Relaxed structures: ScInN2

In ScInN2, one Sc atom in 9 (site 1 of 3) was replaced by Ge, Sn or Pb. All runs used one cell of 36 atoms, in which the atoms and the lattice relaxed.

ScInN2 (P3m1), relaxed in r2SCAN (VASP):
{"group": "P3m1", "cell": {"a": 3.593, "c": 15.948}, "sites": [["In", "1b", "1/3", "2/3", 0.3447], ["In", "1b", "1/3", "2/3", 0.9923], ["In", "1c", "2/3", "1/3", 0.1684], ["N", "1b", "1/3", "2/3", 0.2056], ["N", "1b", "1/3", "2/3", 0.5443], ["N", "1b", "1/3", "2/3", 0.8537], ["N", "1c", "2/3", "1/3", 0.0293], ["N", "1c", "2/3", "1/3", 0.3818], ["N", "1c", "2/3", "1/3", 0.6997], ["Sc", "1b", "1/3", "2/3", 0.6747], ["Sc", "1c", "2/3", "1/3", 0.5155], ["Sc", "1c", "2/3", "1/3", 0.83]]}

Ge substituting for Sc (site 1 of 3) in ScInN2 (P3m1), 1 in 9, spin-polarized, relaxed in r2SCAN (VASP):
{"group": "P31m", "cell": {"a": 6.184, "c": 16.074}, "sites": [["Ge", "1a", 0, 0, 0.1792], ["In", "1a", 0, 0, 0.8296], ["In", "2b", "1/3", "2/3", 0.8365], ["In", "3c", 0, 0.3237, 0.008], ["In", "3c", 0, 0.3354, 0.6579], ["N", "1a", 0, 0, 0.2956], ["N", "1a", 0, 0, 0.6173], ["N", "1a", 0, 0, 0.9657], ["N", "2b", "1/3", "2/3", 0.2934], ["N", "2b", "1/3", "2/3", 0.6155], ["N", "2b", "1/3", "2/3", 0.9788], ["N", "3c", 0, 0.2997, 0.15], ["N", "3c", 0, 0.3326, 0.4514], ["N", "3c", 0, 0.3366, 0.7951], ["Sc", "1a", 0, 0, 0.4864], ["Sc", "2b", "1/3", "2/3", 0.1663], ["Sc", "2b", "1/3", "2/3", 0.485], ["Sc", "3c", 0, 0.3356, 0.3227]]}

Ge substituting for Sc (site 1 of 3) in ScInN2 (P3m1), 1 in 9, spin-polarized, relaxed in PBEsol (VASP):
{"group": "P31m", "cell": {"a": 6.164, "c": 15.92}, "sites": [["Ge", "1a", 0, 0, 0.1802], ["In", "1a", 0, 0, 0.8295], ["In", "2b", "1/3", "2/3", 0.8361], ["In", "3c", 0, 0.3241, 0.0089], ["In", "3c", 0, 0.3351, 0.6565], ["N", "1a", 0, 0, 0.298], ["N", "1a", 0, 0, 0.6158], ["N", "1a", 0, 0, 0.9668], ["N", "2b", "1/3", "2/3", 0.2944], ["N", "2b", "1/3", "2/3", 0.6145], ["N", "2b", "1/3", "2/3", 0.9792], ["N", "3c", 0, 0.3014, 0.1521], ["N", "3c", 0, 0.3331, 0.4511], ["N", "3c", 0, 0.3364, 0.7948], ["Sc", "1a", 0, 0, 0.4843], ["Sc", "2b", "1/3", "2/3", 0.1668], ["Sc", "2b", "1/3", "2/3", 0.4834], ["Sc", "3c", 0, 0.336, 0.3222]]}

Sn substituting for Sc (site 1 of 3) in ScInN2 (P3m1), 1 in 9, relaxed in r2SCAN (VASP):
{"group": "P31m", "cell": {"a": 6.197, "c": 16.351}, "sites": [["In", "1a", 0, 0, 0.8314], ["In", "2b", "1/3", "2/3", 0.8324], ["In", "3c", 0, 0.3314, 0.0035], ["In", "3c", 0, 0.3333, 0.6588], ["N", "1a", 0, 0, 0.3023], ["N", "1a", 0, 0, 0.6168], ["N", "1a", 0, 0, 0.9672], ["N", "2b", "1/3", "2/3", 0.2964], ["N", "2b", "1/3", "2/3", 0.6174], ["N", "2b", "1/3", "2/3", 0.9697], ["N", "3c", 0, 0.3275, 0.1434], ["N", "3c", 0, 0.3338, 0.7931], ["N", "3c", 0, 0.3344, 0.4549], ["Sc", "1a", 0, 0, 0.4887], ["Sc", "2b", "1/3", "2/3", 0.1699], ["Sc", "2b", "1/3", "2/3", 0.4897], ["Sc", "3c", 0, 0.3373, 0.329], ["Sn", "1a", 0, 0, 0.1741]]}

Sn substituting for Sc (site 1 of 3) in ScInN2 (P3m1), 1 in 9, relaxed in PBEsol (VASP):
{"group": "P31m", "cell": {"a": 6.18, "c": 16.172}, "sites": [["In", "1a", 0, 0, 0.8312], ["In", "2b", "1/3", "2/3", 0.8321], ["In", "3c", 0, 0.3316, 0.0045], ["In", "3c", 0, 0.333, 0.6573], ["N", "1a", 0, 0, 0.3047], ["N", "1a", 0, 0, 0.6153], ["N", "1a", 0, 0, 0.9684], ["N", "2b", "1/3", "2/3", 0.2975], ["N", "2b", "1/3", "2/3", 0.6165], ["N", "2b", "1/3", "2/3", 0.9705], ["N", "3c", 0, 0.3292, 0.1455], ["N", "3c", 0, 0.3336, 0.7929], ["N", "3c", 0, 0.3349, 0.4546], ["Sc", "1a", 0, 0, 0.4863], ["Sc", "2b", "1/3", "2/3", 0.1705], ["Sc", "2b", "1/3", "2/3", 0.4879], ["Sc", "3c", 0, 0.3376, 0.3283], ["Sn", "1a", 0, 0, 0.1749]]}

Pb substituting for Sc (site 1 of 3) in ScInN2 (P3m1), 1 in 9, spin-polarized, relaxed in r2SCAN (VASP):
{"group": "P31m", "cell": {"a": 6.195, "c": 16.529}, "sites": [["In", "1a", 0, 0, 0.8317], ["In", "2b", "1/3", "2/3", 0.8292], ["In", "3c", 0, 0.3309, 0.6585], ["In", "3c", 0, 0.336, 0.0017], ["N", "1a", 0, 0, 0.3159], ["N", "1a", 0, 0, 0.6161], ["N", "1a", 0, 0, 0.9652], ["N", "2b", "1/3", "2/3", 0.2996], ["N", "2b", "1/3", "2/3", 0.6203], ["N", "2b", "1/3", "2/3", 0.9618], ["N", "3c", 0, 0.3317, 0.7911], ["N", "3c", 0, 0.3379, 0.4594], ["N", "3c", 0, 0.3585, 0.1347], ["Pb", "1a", 0, 0, 0.1732], ["Sc", "1a", 0, 0, 0.4875], ["Sc", "2b", "1/3", "2/3", 0.1719], ["Sc", "2b", "1/3", "2/3", 0.4932], ["Sc", "3c", 0, 0.3389, 0.3342]]}

Pb substituting for Sc (site 1 of 3) in ScInN2 (P3m1), 1 in 9, spin-polarized, relaxed in PBEsol (VASP):
{"group": "P31m", "cell": {"a": 6.175, "c": 16.367}, "sites": [["In", "1a", 0, 0, 0.8316], ["In", "2b", "1/3", "2/3", 0.8289], ["In", "3c", 0, 0.3308, 0.6571], ["In", "3c", 0, 0.3358, 0.0027], ["N", "1a", 0, 0, 0.3174], ["N", "1a", 0, 0, 0.6146], ["N", "1a", 0, 0, 0.9662], ["N", "2b", "1/3", "2/3", 0.3006], ["N", "2b", "1/3", "2/3", 0.619], ["N", "2b", "1/3", "2/3", 0.9627], ["N", "3c", 0, 0.3316, 0.7909], ["N", "3c", 0, 0.3379, 0.4587], ["N", "3c", 0, 0.3576, 0.137], ["Pb", "1a", 0, 0, 0.1742], ["Sc", "1a", 0, 0, 0.4855], ["Sc", "2b", "1/3", "2/3", 0.1728], ["Sc", "2b", "1/3", "2/3", 0.4914], ["Sc", "3c", 0, 0.339, 0.3335]]}
